Relaxed structures: Mg4SnTe5

In Mg4SnTe5, a fraction x of the Te atoms was replaced by Se. Every composition used one cell of 10 atoms with 5 of these sites, and the atoms and the lattice relaxed.

Mg4SnTe5 (Imm2), relaxed in HSE06 (VASP):
{"group": "Imm2", "cell": {"a": 4.582, "b": 23.923, "c": 6.536}, "sites": [["Mg", "4d", 0, 0.206, 0.9933], ["Mg", "4d", 0, 0.3933, 0.0006], ["Sn", "2a", 0, 0, 0.9959], ["Te", "2b", 0, 0.5, 0.8036], ["Te", "4d", 0, 0.1121, 0.7416], ["Te", "4d", 0, 0.3004, 0.7397]]}

Mg4SnTe4Se (Cm), relaxed in PBEsol (VASP):
{"group": "Cm", "cell": {"a": 22.99, "b": 4.466, "c": 6.597, "beta": 100.75}, "sites": [["Mg", "2a", 0.1087, 0.5, 0.6111], ["Mg", "2a", 0.1951, 0, 0.2339], ["Mg", "2a", 0.2957, 0.5, 0.7977], ["Mg", "2a", 0.3954, 0, 0.3652], ["Se", "2a", 0.1083, 0, 0.4201], ["Sn", "2a", 0.016, 0, 0.9941], ["Te", "2a", 0.1947, 0.5, 0.9777], ["Te", "2a", 0.2965, 0, 0.5463], ["Te", "2a", 0.3977, 0.5, 0.1124], ["Te", "2a", 0.4917, 0, 0.6915]]}

Mg4SnTe4Se (Cm), relaxed in r2SCAN (VASP):
{"group": "Cm", "cell": {"a": 23.457, "b": 4.472, "c": 6.581, "beta": 100.63}, "sites": [["Mg", "2a", 0.11, 0.5, 0.6105], ["Mg", "2a", 0.1966, 0, 0.2357], ["Mg", "2a", 0.2941, 0.5, 0.7974], ["Mg", "2a", 0.3949, 0, 0.3679], ["Se", "2a", 0.1124, 0, 0.4249], ["Sn", "2a", 0.0116, 0, 0.9926], ["Te", "2a", 0.1952, 0.5, 0.978], ["Te", "2a", 0.2973, 0, 0.5467], ["Te", "2a", 0.3949, 0.5, 0.1116], ["Te", "2a", 0.4929, 0, 0.6848]]}

Mg4SnTe2Se3 (Cm), relaxed in PBEsol (VASP):
{"group": "Cm", "cell": {"a": 21.488, "b": 4.415, "c": 6.401, "beta": 100.78}, "sites": [["Mg", "2a", 0.0973, 0.5, 0.6154], ["Mg", "2a", 0.1994, 0, 0.2486], ["Mg", "2a", 0.2991, 0.5, 0.7722], ["Mg", "2a", 0.3964, 0, 0.3775], ["Se", "2a", 0.1017, 0, 0.4193], ["Se", "2a", 0.2979, 0, 0.5512], ["Se", "2a", 0.4852, 0, 0.7055], ["Sn", "2a", 0.0252, 0, 0.9662], ["Te", "2a", 0.1948, 0.5, 0.9785], ["Te", "2a", 0.4031, 0.5, 0.1157]]}

Mg4SnTe2Se3 (Cm), relaxed in r2SCAN (VASP):
{"group": "Cm", "cell": {"a": 21.867, "b": 4.406, "c": 6.428, "beta": 100.92}, "sites": [["Mg", "2a", 0.099, 0.5, 0.6149], ["Mg", "2a", 0.2006, 0, 0.2497], ["Mg", "2a", 0.2974, 0.5, 0.7718], ["Mg", "2a", 0.3957, 0, 0.3815], ["Se", "2a", 0.1056, 0, 0.4231], ["Se", "2a", 0.2985, 0, 0.551], ["Se", "2a", 0.487, 0, 0.6958], ["Sn", "2a", 0.0203, 0, 0.9674], ["Te", "2a", 0.1956, 0.5, 0.979], ["Te", "2a", 0.4002, 0.5, 0.1158]]}

Mg4SnTeSe4 (Cm), relaxed in PBEsol (VASP):
{"group": "Cm", "cell": {"a": 21.332, "b": 4.333, "c": 6.301, "beta": 100.57}, "sites": [["Mg", "2a", 0.0981, 0.5, 0.6273], ["Mg", "2a", 0.2001, 0, 0.2588], ["Mg", "2a", 0.3066, 0.5, 0.7846], ["Mg", "2a", 0.3955, 0, 0.3467], ["Se", "2a", 0.0998, 0, 0.4204], ["Se", "2a", 0.3018, 0, 0.552], ["Se", "2a", 0.4013, 0.5, 0.1164], ["Se", "2a", 0.4813, 0, 0.6934], ["Sn", "2a", 0.0165, 0, 0.9681], ["Te", "2a", 0.1989, 0.5, 0.9824]]}

Mg4SnTeSe4 (Cm), relaxed in r2SCAN (VASP):
{"group": "Cm", "cell": {"a": 21.84, "b": 4.323, "c": 6.304, "beta": 100.86}, "sites": [["Mg", "2a", 0.1, 0.5, 0.6241], ["Mg", "2a", 0.2022, 0, 0.2603], ["Mg", "2a", 0.3039, 0.5, 0.7858], ["Mg", "2a", 0.3944, 0, 0.3516], ["Se", "2a", 0.1051, 0, 0.4229], ["Se", "2a", 0.3027, 0, 0.5536], ["Se", "2a", 0.3977, 0.5, 0.1163], ["Se", "2a", 0.4842, 0, 0.6827], ["Sn", "2a", 0.0106, 0, 0.9701], ["Te", "2a", 0.1992, 0.5, 0.9823]]}

Mg4SnSe5 (Imm2), relaxed in PBEsol (VASP):
{"group": "Imm2", "cell": {"a": 4.221, "b": 22.146, "c": 5.989}, "sites": [["Mg", "4d", 0, 0.2067, 0.0064], ["Mg", "4d", 0, 0.3928, 0.9997], ["Se", "2b", 0, 0.5, 0.1894], ["Se", "4d", 0, 0.1135, 0.2592], ["Se", "4d", 0, 0.3005, 0.2609], ["Sn", "2a", 0, 0, 0.008]]}

Mg4SnSe5 (Imm2), relaxed in r2SCAN (VASP):
{"group": "Imm2", "cell": {"a": 4.221, "b": 22.224, "c": 6.004}, "sites": [["Mg", "4d", 0, 0.2067, 0.9936], ["Mg", "4d", 0, 0.3922, 0.0003], ["Se", "2b", 0, 0.5, 0.8136], ["Se", "4d", 0, 0.1146, 0.739], ["Se", "4d", 0, 0.3003, 0.739], ["Sn", "2a", 0, 0, 0.9925]]}
